Relaxed structures: RhPdCuIn

In RhPdCuIn, one Rh atom in 8 was replaced by Ru or Ag. All runs used one cell of 32 atoms, in which the atoms and the lattice relaxed.

RhPdCuIn (F-43m), relaxed in PBEsol (our DFT code):
{"group": "F-43m", "cell": {"a": 6.166}, "sites": [["Cu", "4d", 0.25, 0.25, 0.75], ["In", "4c", 0.25, 0.25, 0.25], ["Pd", "4b", 0, 0, 0.5], ["Rh", "4a", 0, 0, 0]]}

RhPdCuIn (F-43m), relaxed in N12 (VASP):
{"group": "F-43m", "cell": {"a": 6.196}, "sites": [["Cu", "4d", 0.25, 0.25, 0.75], ["In", "4c", 0.25, 0.25, 0.25], ["Pd", "4b", 0, 0, 0.5], ["Rh", "4a", 0, 0, 0]]}

RhPdCuIn (F-43m), relaxed in r2SCAN+D3(BJ)-ATM (our DFT code):
{"group": "F-43m", "cell": {"a": 6.18}, "sites": [["Cu", "4d", 0.25, 0.25, 0.75], ["In", "4c", 0.25, 0.25, 0.25], ["Pd", "4b", 0, 0, 0.5], ["Rh", "4a", 0, 0, 0]]}

RhPdCuIn (F-43m), relaxed in HSE06 (our DFT code):
{"group": "F-43m", "cell": {"a": 6.208}, "sites": [["Cu", "4d", 0.25, 0.25, 0.75], ["In", "4c", 0.25, 0.25, 0.25], ["Pd", "4b", 0, 0, 0.5], ["Rh", "4a", 0, 0, 0]]}

Ru substituting for Rh in RhPdCuIn (F-43m), 1 in 8, relaxed in r2SCAN (our DFT code):
{"group": "F-43m", "cell": {"a": 12.4}, "sites": [["Cu", "16e", 0.1244, 0.1244, 0.1244], ["Cu", "16e", 0.1248, 0.1248, 0.6248], ["In", "16e", 0.1248, 0.1248, 0.3752], ["In", "16e", 0.1254, 0.1254, 0.8746], ["Pd", "4c", 0.25, 0.25, 0.25], ["Pd", "4d", 0.25, 0.25, 0.75], ["Pd", "24f", 0, 0, 0.2498], ["Rh", "4b", 0, 0, 0.5], ["Rh", "24g", 0.0006, 0.25, 0.25], ["Ru", "4a", 0, 0, 0]]}

Ru substituting for Rh in RhPdCuIn (F-43m), 1 in 8, relaxed in PBEsol (our DFT code):
{"group": "F-43m", "cell": {"a": 12.335}, "sites": [["Cu", "16e", 0.1244, 0.1244, 0.1244], ["Cu", "16e", 0.1248, 0.1248, 0.6248], ["In", "16e", 0.1248, 0.1248, 0.3752], ["In", "16e", 0.1254, 0.1254, 0.8746], ["Pd", "4c", 0.25, 0.25, 0.25], ["Pd", "4d", 0.25, 0.25, 0.75], ["Pd", "24f", 0, 0, 0.2497], ["Rh", "4b", 0, 0, 0.5], ["Rh", "24g", 0.0006, 0.25, 0.25], ["Ru", "4a", 0, 0, 0]]}

Ru substituting for Rh in RhPdCuIn (F-43m), 1 in 8, relaxed in N12 (VASP):
{"group": "F-43m", "cell": {"a": 12.395}, "sites": [["Cu", "16e", 0.1245, 0.1245, 0.1245], ["Cu", "16e", 0.1249, 0.1249, 0.6249], ["In", "16e", 0.1248, 0.1248, 0.3752], ["In", "16e", 0.1253, 0.1253, 0.8747], ["Pd", "4c", 0.25, 0.25, 0.25], ["Pd", "4d", 0.25, 0.25, 0.75], ["Pd", "24f", 0, 0, 0.2498], ["Rh", "4b", 0, 0, 0.5], ["Rh", "24g", 0.0007, 0.25, 0.25], ["Ru", "4a", 0, 0, 0]]}

Ru substituting for Rh in RhPdCuIn (F-43m), 1 in 8, relaxed in r2SCAN+D3(BJ)-ATM (our DFT code):
{"group": "F-43m", "cell": {"a": 12.364}, "sites": [["Cu", "16e", 0.1244, 0.1244, 0.1244], ["Cu", "16e", 0.1248, 0.1248, 0.6248], ["In", "16e", 0.1248, 0.1248, 0.3752], ["In", "16e", 0.1254, 0.1254, 0.8746], ["Pd", "4c", 0.25, 0.25, 0.25], ["Pd", "4d", 0.25, 0.25, 0.75], ["Pd", "24f", 0, 0, 0.2498], ["Rh", "4b", 0, 0, 0.5], ["Rh", "24g", 0.0007, 0.25, 0.25], ["Ru", "4a", 0, 0, 0]]}

Ru substituting for Rh in RhPdCuIn (F-43m), 1 in 8, relaxed in HSE06 (our DFT code):
{"group": "F-43m", "cell": {"a": 12.417}, "sites": [["Cu", "16e", 0.1244, 0.1244, 0.1244], ["Cu", "16e", 0.1248, 0.1248, 0.6248], ["In", "16e", 0.1248, 0.1248, 0.3752], ["In", "16e", 0.1252, 0.1252, 0.8748], ["Pd", "4c", 0.25, 0.25, 0.25], ["Pd", "4d", 0.25, 0.25, 0.75], ["Pd", "24f", 0, 0, 0.2499], ["Rh", "4b", 0, 0, 0.5], ["Rh", "24g", 0.0007, 0.25, 0.25], ["Ru", "4a", 0, 0, 0]]}

Ag substituting for Rh in RhPdCuIn (F-43m), 1 in 8, relaxed in r2SCAN (our DFT code):
{"group": "F-43m", "cell": {"a": 12.437}, "sites": [["Ag", "4a", 0, 0, 0], ["Cu", "16e", 0.1245, 0.1245, 0.6245], ["Cu", "16e", 0.1268, 0.1268, 0.1268], ["In", "16e", 0.1246, 0.1246, 0.3754], ["In", "16e", 0.128, 0.128, 0.872], ["Pd", "4c", 0.25, 0.25, 0.25], ["Pd", "4d", 0.25, 0.25, 0.75], ["Pd", "24f", 0, 0, 0.2481], ["Rh", "4b", 0, 0, 0.5], ["Rh", "24g", 0.0006, 0.25, 0.25]]}

Ag substituting for Rh in RhPdCuIn (F-43m), 1 in 8, relaxed in PBEsol (our DFT code):
{"group": "F-43m", "cell": {"a": 12.369}, "sites": [["Ag", "4a", 0, 0, 0], ["Cu", "16e", 0.1246, 0.1246, 0.6246], ["Cu", "16e", 0.1266, 0.1266, 0.1266], ["In", "16e", 0.1247, 0.1247, 0.3753], ["In", "16e", 0.1276, 0.1276, 0.8724], ["Pd", "4c", 0.25, 0.25, 0.25], ["Pd", "4d", 0.25, 0.25, 0.75], ["Pd", "24f", 0, 0, 0.2485], ["Rh", "4b", 0, 0, 0.5], ["Rh", "24g", 0.0005, 0.25, 0.25]]}

Ag substituting for Rh in RhPdCuIn (F-43m), 1 in 8, relaxed in N12 (VASP):
{"group": "F-43m", "cell": {"a": 12.431}, "sites": [["Ag", "4a", 0, 0, 0], ["Cu", "16e", 0.1245, 0.1245, 0.6245], ["Cu", "16e", 0.1267, 0.1267, 0.1267], ["In", "16e", 0.1245, 0.1245, 0.3755], ["In", "16e", 0.1281, 0.1281, 0.8719], ["Pd", "4c", 0.25, 0.25, 0.25], ["Pd", "4d", 0.25, 0.25, 0.75], ["Pd", "24f", 0, 0, 0.2478], ["Rh", "4b", 0, 0, 0.5], ["Rh", "24g", 0.0008, 0.25, 0.25]]}

Ag substituting for Rh in RhPdCuIn (F-43m), 1 in 8, relaxed in r2SCAN+D3(BJ)-ATM (our DFT code):
{"group": "F-43m", "cell": {"a": 12.4}, "sites": [["Ag", "4a", 0, 0, 0], ["Cu", "16e", 0.1245, 0.1245, 0.6245], ["Cu", "16e", 0.1267, 0.1267, 0.1267], ["In", "16e", 0.1246, 0.1246, 0.3754], ["In", "16e", 0.1279, 0.1279, 0.8721], ["Pd", "4c", 0.25, 0.25, 0.25], ["Pd", "4d", 0.25, 0.25, 0.75], ["Pd", "24f", 0, 0, 0.2482], ["Rh", "4b", 0, 0, 0.5], ["Rh", "24g", 0.0006, 0.25, 0.25]]}

Ag substituting for Rh in RhPdCuIn (F-43m), 1 in 8, relaxed in HSE06 (our DFT code):
{"group": "F-43m", "cell": {"a": 12.462}, "sites": [["Ag", "4a", 0, 0, 0], ["Cu", "16e", 0.1244, 0.1244, 0.6244], ["Cu", "16e", 0.1269, 0.1269, 0.1269], ["In", "16e", 0.1247, 0.1247, 0.3753], ["In", "16e", 0.1285, 0.1285, 0.8715], ["Pd", "4c", 0.25, 0.25, 0.25], ["Pd", "4d", 0.25, 0.25, 0.75], ["Pd", "24f", 0, 0, 0.2479], ["Rh", "4b", 0, 0, 0.5], ["Rh", "24g", 0.0006, 0.25, 0.25]]}
